Relaxed structures: Sn3S3Se2Te

Sheets with different numbers of (001) layers were taken from layered Sn3S3Se2Te, stacked as in the bulk. Indices refer to the conventional cell of the ordered crystal (Cm). On the hexagonal axes of the simpler crystal in which Se and Te aren't told apart, (001) is of the type {0001}. Each sheet stands free in vacuum, and its atoms and in-plane lattice relaxed.

Sn3S3Se2Te (Cm), relaxed in HSE06+D3 (VASP):
{"group": "Cm", "cell": {"a": 19.598, "b": 3.786, "c": 6.324, "beta": 90.22}, "sites": [["S", "2a", 0.111, 0, 0.2318], ["S", "2a", 0.2783, 0.5, 0.239], ["S", "2a", 0.4455, 0, 0.2393], ["Se", "2a", 0.3347, 0, 0.768], ["Se", "2a", 0.4968, 0.5, 0.763], ["Sn", "2a", 0.054, 0.5, 0.0071], ["Sn", "2a", 0.2234, 0, 0.0121], ["Sn", "2a", 0.3892, 0.5, 0.0158], ["Te", "2a", 0.1671, 0.5, 0.7239]]}

Sn3S3Se2Te (Cm), relaxed in rVV10 (our DFT code):
{"group": "Cm", "cell": {"a": 20.209, "b": 3.881, "c": 6.058, "beta": 90.13}, "sites": [["S", "2a", 0.1099, 0, 0.2506], ["S", "2a", 0.2794, 0.5, 0.2607], ["S", "2a", 0.4452, 0, 0.2562], ["Se", "2a", 0.3342, 0, 0.7491], ["Se", "2a", 0.4968, 0.5, 0.7409], ["Sn", "2a", 0.0533, 0.5, 0.0052], ["Sn", "2a", 0.2242, 0, 0.019], ["Sn", "2a", 0.3896, 0.5, 0.0134], ["Te", "2a", 0.1675, 0.5, 0.7049]]}

Sn3S3Se2Te (Cm), relaxed in r2SCAN+D3(BJ) (our DFT code):
{"group": "Cm", "cell": {"a": 19.676, "b": 3.8, "c": 6.201, "beta": 90.23}, "sites": [["S", "2a", 0.1105, 0, 0.2385], ["S", "2a", 0.2788, 0.5, 0.2463], ["S", "2a", 0.4454, 0, 0.2456], ["Se", "2a", 0.3347, 0, 0.7612], ["Se", "2a", 0.4968, 0.5, 0.7555], ["Sn", "2a", 0.0537, 0.5, 0.0066], ["Sn", "2a", 0.2236, 0, 0.0135], ["Sn", "2a", 0.3893, 0.5, 0.0149], ["Te", "2a", 0.1673, 0.5, 0.7179]]}

A sheet of Sn3S3Se2Te (Cm), 1 layer, relaxed in HSE06+D3 (VASP):
9
Lattice="9.9694 -0.0129 0 -0.7133 3.716 0 0 0 16.3688" pbc="T T F"
Te 2.857 2.475 6.516
Se 6.448 1.238 6.823
Se 9.199 3.692 6.8
Sn 0.688 2.058 8.344
Sn 4.293 0.824 8.352
Sn 7.121 3.293 8.406
S 2.143 0.411 9.751
S 8.56 1.643 9.813
S 4.971 2.881 9.792

A sheet of Sn3S3Se2Te (Cm), 1 layer, relaxed in rVV10 (our DFT code):
9
Lattice="10.2829 0.0409 0 -0.7157 3.7284 0 0 0 16.3688" pbc="T T F"
Te 2.952 2.499 6.412
Se 9.491 3.755 6.711
Se 6.631 1.273 6.783
Sn 0.715 2.07 8.313
Sn 4.463 0.857 8.438
Sn 7.384 3.35 8.402
S 2.187 0.42 9.786
S 8.852 1.699 9.858
S 5.16 2.923 9.894

A sheet of Sn3S3Se2Te (Cm), 1 layer, relaxed in r2SCAN+D3(BJ) (our DFT code):
9
Lattice="10.0041 -0.0123 0 -0.7155 3.7277 0 0 0 16.3688" pbc="T T F"
Te 2.868 2.483 6.503
Se 6.473 1.243 6.813
Se 9.23 3.704 6.79
Sn 0.69 2.065 8.344
Sn 4.309 0.827 8.35
Sn 7.146 3.304 8.407
S 2.149 0.413 9.762
S 8.59 1.649 9.826
S 4.986 2.89 9.803

A sheet of Sn3S3Se2Te (Cm), 2 layers, relaxed in HSE06+D3 (VASP):
18
Lattice="9.9737 -0.0132 0 -0.7137 3.7183 0 0 0 22.4277" pbc="T T F"
Te 2.87 2.479 6.36
Se 9.205 3.694 6.635
Se 6.458 1.24 6.67
Sn 4.305 0.826 8.196
Sn 0.69 2.06 8.175
Sn 7.133 3.297 8.253
S 2.142 0.411 9.583
S 4.984 2.884 9.636
S 8.575 1.646 9.654
Te 2.84 2.473 12.757
Se 6.423 1.233 13.032
Se 9.19 3.692 13.014
Sn 4.274 0.82 14.583
Sn 0.666 2.056 14.567
Sn 7.105 3.291 14.605
S 2.118 0.407 15.978
S 8.538 1.639 16.019
S 4.965 2.881 16.011

A sheet of Sn3S3Se2Te (Cm), 2 layers, relaxed in rVV10 (our DFT code):
18
Lattice="10.267 0.0162 0 -0.7237 3.7702 0 0 0 22.4277" pbc="T T F"
Te 2.967 2.524 6.417
Se 6.636 1.274 6.749
Se 9.477 3.774 6.682
Sn 0.709 2.091 8.278
Sn 4.456 0.855 8.376
Sn 7.369 3.369 8.37
S 2.181 0.419 9.764
S 8.836 1.696 9.831
S 5.166 2.946 9.852
Te 2.927 2.516 12.559
Se 9.465 3.771 12.8
Se 6.584 1.264 12.853
Sn 0.683 2.086 14.417
Sn 4.421 0.849 14.531
Sn 7.337 3.363 14.456
S 2.169 0.416 15.896
S 8.795 1.688 15.926
S 5.132 2.94 15.971

A sheet of Sn3S3Se2Te (Cm), 2 layers, relaxed in r2SCAN+D3(BJ) (our DFT code):
18
Lattice="10.0139 -0.0099 0 -0.7153 3.7268 0 0 0 22.4277" pbc="T T F"
Te 2.893 2.487 6.428
Se 6.491 1.246 6.738
Se 9.246 3.707 6.695
Sn 0.695 2.066 8.245
Sn 4.33 0.831 8.276
Sn 7.171 3.309 8.328
S 2.146 0.412 9.671
S 8.616 1.654 9.745
S 5.016 2.895 9.731
Te 2.847 2.478 12.67
Se 6.441 1.236 12.94
Se 9.224 3.703 12.919
Sn 4.291 0.824 14.518
Sn 0.661 2.059 14.488
Sn 7.131 3.301 14.519
S 2.118 0.407 15.915
S 8.565 1.644 15.95
S 4.984 2.889 15.951
